Relaxed structures: GeSi3

Biaxial strain was applied to GeSi3 in the (001) plane. Positive strain is tensile. Indices refer to the conventional cell of the ordered crystal (P2/m). On the hexagonal axes of the simpler crystal in which Si and Ge aren't told apart, (001) is of the type {10-10}. The atoms and the rest of the lattice relaxed, so that the only stress is the imposed one.

GeSi3 (P2/m), +0.8% biaxial strain in the (001) plane, relaxed in PBEsol (GPAW):
{"group": "P2/m", "cell": {"a": 6.441, "b": 3.909, "c": 6.667, "beta": 90.0}, "sites": [["Ge", "2m", 0.0659, 0, 0.672], ["Si", "2m", 0.4431, 0, 0.6684], ["Si", "2n", 0.0656, 0.5, 0.1631], ["Si", "2n", 0.4353, 0.5, 0.1664]]}

GeSi3 (P2/m), +0.8% biaxial strain in the (001) plane, relaxed in r2SCAN (VASP):
{"group": "P2/m", "cell": {"a": 6.443, "b": 3.901, "c": 6.667, "beta": 90.0}, "sites": [["Ge", "2m", 0.0661, 0, 0.3283], ["Si", "2m", 0.4427, 0, 0.3318], ["Si", "2n", 0.0651, 0.5, 0.8367], ["Si", "2n", 0.435, 0.5, 0.8337]]}

GeSi3 (P2/m), +1.6% biaxial strain in the (001) plane, relaxed in PBEsol (GPAW):
{"group": "P2/m", "cell": {"a": 6.492, "b": 3.94, "c": 6.641, "beta": 90.01}, "sites": [["Ge", "2m", 0.0662, 0, 0.3273], ["Si", "2m", 0.4428, 0, 0.331], ["Si", "2n", 0.0659, 0.5, 0.8364], ["Si", "2n", 0.435, 0.5, 0.833]]}

GeSi3 (P2/m), +1.6% biaxial strain in the (001) plane, relaxed in r2SCAN (VASP):
{"group": "P2/m", "cell": {"a": 6.494, "b": 3.932, "c": 6.646, "beta": 90.02}, "sites": [["Ge", "2m", 0.0663, 0, 0.3277], ["Si", "2m", 0.4425, 0, 0.3313], ["Si", "2n", 0.0653, 0.5, 0.8363], ["Si", "2n", 0.4347, 0.5, 0.8332]]}

GeSi3 (P2/m), +2.4% biaxial strain in the (001) plane, relaxed in PBEsol (GPAW):
{"group": "P2/m", "cell": {"a": 6.543, "b": 3.971, "c": 6.616, "beta": 90.02}, "sites": [["Ge", "2m", 0.0664, 0, 0.3265], ["Si", "2m", 0.4425, 0, 0.3304], ["Si", "2n", 0.0662, 0.5, 0.8359], ["Si", "2n", 0.4347, 0.5, 0.8324]]}

GeSi3 (P2/m), +2.4% biaxial strain in the (001) plane, relaxed in PBE (VASP):
{"group": "P2/m", "cell": {"a": 6.597, "b": 4.0, "c": 6.681, "beta": 90.01}, "sites": [["Ge", "2m", 0.0667, 0, 0.3261], ["Si", "2m", 0.4438, 0, 0.3305], ["Si", "2n", 0.0663, 0.5, 0.837], ["Si", "2n", 0.4343, 0.5, 0.8331]]}

GeSi3 (P2/m), +2.4% biaxial strain in the (001) plane, relaxed in r2SCAN (VASP):
{"group": "P2/m", "cell": {"a": 6.545, "b": 3.963, "c": 6.626, "beta": 90.02}, "sites": [["Ge", "2m", 0.0663, 0, 0.3271], ["Si", "2m", 0.4422, 0, 0.3308], ["Si", "2n", 0.0656, 0.5, 0.8359], ["Si", "2n", 0.4346, 0.5, 0.8328]]}

GeSi3 (P2/m), +2.4% biaxial strain in the (001) plane, other dimensions held, relaxed in PBEsol (GPAW):
{"group": "P2/m", "cell": {"a": 6.543, "b": 3.971, "c": 6.693, "beta": 90.02}, "sites": [["Ge", "2m", 0.066, 0, 0.6727], ["Si", "2m", 0.4429, 0, 0.6689], ["Si", "2n", 0.0657, 0.5, 0.1634], ["Si", "2n", 0.4349, 0.5, 0.1668]]}

GeSi3 (P2/m), +2.4% biaxial strain in the (001) plane, other dimensions held, relaxed in r2SCAN (VASP):
{"group": "P2/m", "cell": {"a": 6.545, "b": 3.963, "c": 6.688, "beta": 90.0}, "sites": [["Ge", "2m", 0.066, 0, 0.6724], ["Si", "2m", 0.4425, 0, 0.6687], ["Si", "2n", 0.0653, 0.5, 0.1636], ["Si", "2n", 0.4348, 0.5, 0.1667]]}
